Relaxed structures: Ti3MoN2

In Ti3MoN2, every Ti atom was replaced by Cr, Zr or Hf. Each began in the structure of Ti3MoN2, and the atoms and the lattice relaxed within its symmetry.

Cr3MoN2 (Imm2), held on the lattice of Ti3MoN2, relaxed in LDA (VASP) (doubtful):
{"group": "Imm2", "cell": {"a": 4.11, "b": 4.115, "c": 8.471}, "sites": [["Cr", "2a", 0, 0, 0.2188], ["Cr", "2b", 0, 0.5, 0.0268], ["Cr", "2b", 0, 0.5, 0.5199], ["Mo", "2a", 0, 0, 0.7323], ["N", "2a", 0, 0, 0.9953], ["N", "2b", 0, 0.5, 0.257]]}
